Mn2PI (Cm)

The starting structure is that of MnS (R-3m), with S replaced by equal parts of P and I in one ordered arrangement.

We optimised the atoms and lattice with plane-wave PBE in VASP, keeping the symmetry. We then ran the hybrid HSE06 (VASP) and PBE+U (Quantum ESPRESSO; U = 4.5 eV on Mn 3d with ortho-atomic projectors) on the result. For comparison we relaxed it with the machine-learned potential SevenNet-0.

Computing times, on virtual CPUs of a shared server
Method | k-points | One run
PBE (VASP) | 8×8×4 | not given
PBE+U (Quantum ESPRESSO) | 8×8×4 | 2.1 min on 6 CPUs
r2SCAN (VASP) | 8×8×4 | not given
HSE06 (VASP) | 5×5×3 | not given
SevenNet-0 | n/a | under 1 s on 1 CPU
One run is the wall time to compute the 4-atom cell from scratch, at fixed geometry with those k-points, plus any analysis of its bands, orbitals and charges, which differs between methods.

The HSE06 k-mesh misses a band edge, which was reached by a step of 0.15 eV along the PBE bands. Spin-orbit coupling is left out of the properties listed below, though the crystal holds I. The formation energy's elemental references include the I2 molecule, antiferromagnetic fcc Mn and orthorhombic P. Bulk Mn2PI was computed with one antiparallel order, which can lower its symmetry. At its relaxed geometry under PBE, the parallel order ends about 270 meV per magnetic atom higher, and no other order was tried.

Band gap (eV): PBE gives 0.34, HSE06 gives 1.88, PBE+U gives 1.21
Formation energy (eV/atom): PBE gives −0.232, SevenNet-0 gives −0.108
Volume per atom (Å³): PBE gives 20.45, SevenNet-0 gives 21.49

In PBE the gap is indirect; the conduction edge is mainly Mn d.

At 0 K, SevenNet-0 finds a vibration that is very soft or unstable.

The crystal is monoclinic (Cm). Its primitive cell in JSON:
{"lattice_angstrom": [[3.3422, -1.9161, 0.0226], [3.3422, 1.9161, 0.0226], [-2.1829, 0.0, 6.3718]], "species": ["P", "Mn", "Mn", "I"], "fractional": [[0.512, 0.512, 0.9997], [0.7986, 0.7986, 0.8483], [0.2328, 0.2328, 0.1551], [0.9565, 0.9565, 0.4968]]}